Relaxed structures: HfNi6Sb

In HfNi6Sb, a fraction x of the Hf atoms was replaced by Zr. Every composition used one cell of 16 atoms with 2 of these sites, and the atoms and the lattice relaxed.

HfZrNi12Sb2 (I4/mmm), relaxed in PBEsol (VASP):
{"group": "I4/mmm", "cell": {"a": 5.222, "c": 14.646}, "sites": [["Hf", "2b", 0, 0, 0.5], ["Ni", "4c", 0, 0.5, 0], ["Ni", "4d", 0, 0.5, 0.25], ["Ni", "16m", 0.2489, 0.2489, 0.3748], ["Sb", "4e", 0, 0, 0.2492], ["Zr", "2a", 0, 0, 0]]}

ZrNi6Sb (P4/mmm), relaxed in r2SCAN (VASP):
{"group": "P4/mmm", "cell": {"a": 3.719, "c": 7.35}, "sites": [["Ni", "1c", 0.5, 0.5, 0], ["Ni", "1d", 0.5, 0.5, 0.5], ["Ni", "4i", 0, 0.5, 0.2521], ["Sb", "1b", 0, 0, 0.5], ["Zr", "1a", 0, 0, 0]]}

ZrNi6Sb (P4/mmm), relaxed in PBEsol (VASP):
{"group": "P4/mmm", "cell": {"a": 3.7, "c": 7.327}, "sites": [["Ni", "1c", 0.5, 0.5, 0], ["Ni", "1d", 0.5, 0.5, 0.5], ["Ni", "4i", 0, 0.5, 0.2513], ["Sb", "1b", 0, 0, 0.5], ["Zr", "1a", 0, 0, 0]]}
